MnPdAl2 (P4/mmm)

The starting structure is a calculated one from the Alexandria database (agm001148268).

Method
Structure relaxed by PBEsol in the program GPAW. Also run on that structure: r2SCAN (VASP) and TM (VASP). Relaxed separately: the machine-learned potential PET-OMat-S.

Computing times, on virtual CPUs of a shared Intel Xeon server
Method | k-points | One run
PBEsol (GPAW) | 13×13×6 | 1.7 min on 2 CPUs
r2SCAN (VASP) | 13×13×6 | not given
TM (VASP) | 13×13×6 | not given
PET-OMat-S | n/a | under 1 s on 1 CPU
PBEsol+DMFT (w2dynamics) | 12×12×6 | not given
One run is the wall time to compute the 4-atom cell from scratch, at fixed geometry with those k-points, plus any analysis of its bands, orbitals and charges, which differs between methods. DMFT's k-points and times are for primitive cells, which can have fewer atoms, and one run covers its bands and all the iterations of its loop.

The formation energy's elemental references include antiferromagnetic fcc Mn. The Fermi velocity is from interpolated bands, which at times puts it 10 to 20% too low. TM is Tao and Mo's meta-GGA, which comes from an expansion of the density matrix. The density of states is a broadened average over interpolated bands, and can be 20% or more from the value at the Fermi level itself. Bulk MnPdAl2 was computed with parallel spins. At its relaxed geometry under PBEsol, the lower of two antiparallel starts ends within 15 meV per magnetic atom, so the true order is left open.

Structure
The crystal is tetragonal (P4/mmm). Its primitive cell in POSCAR format:
MnPdAl2
1.0
2.8258 0 0
0 2.8258 0
0 0 6.7177
Al Mn Pd
2 1 1
Direct
0.5 0.5 0.2409
0.5 0.5 0.7591
0 0 0
0 0 0.5

Properties
Formation energy (eV/atom): PBEsol gives −0.557, PET-OMat-S gives −0.574
Spin moment per atom (μB): PBEsol gives 0.50, r2SCAN gives 0.66, TM gives 0.52
Volume per atom (Å³): PBEsol gives 13.41, PET-OMat-S gives 13.87
Bulk modulus (GPa): PET-OMat-S gives 143
Density of states at E_F (states/eV per atom): PBEsol gives 0.44, r2SCAN gives 0.45, TM gives 0.38
Highest phonon at Γ (cm⁻¹): PBEsol gives 327, PET-OMat-S gives 308
Mean Fermi velocity (10⁵ m/s): PBEsol gives 4.4, r2SCAN gives 5.0, TM gives 5.1

It has no band gap in PBEsol, and the states at the Fermi level are mainly Mn d. Dynamical mean-field theory (PBEsol+DMFT in w2dynamics; U = 6 eV and J = 0.76 eV on Mn d) describes the paramagnet at 600 K. Such results depend on U and J. The paramagnet is a bad metal, in which d electrons of Mn scatter too strongly to form quasiparticles, so it has no mass enhancement. It has unscreened d moments of up to 2.2 μB.

Stability
At 0 K, PBEsol finds no imaginary vibration at the zone centre.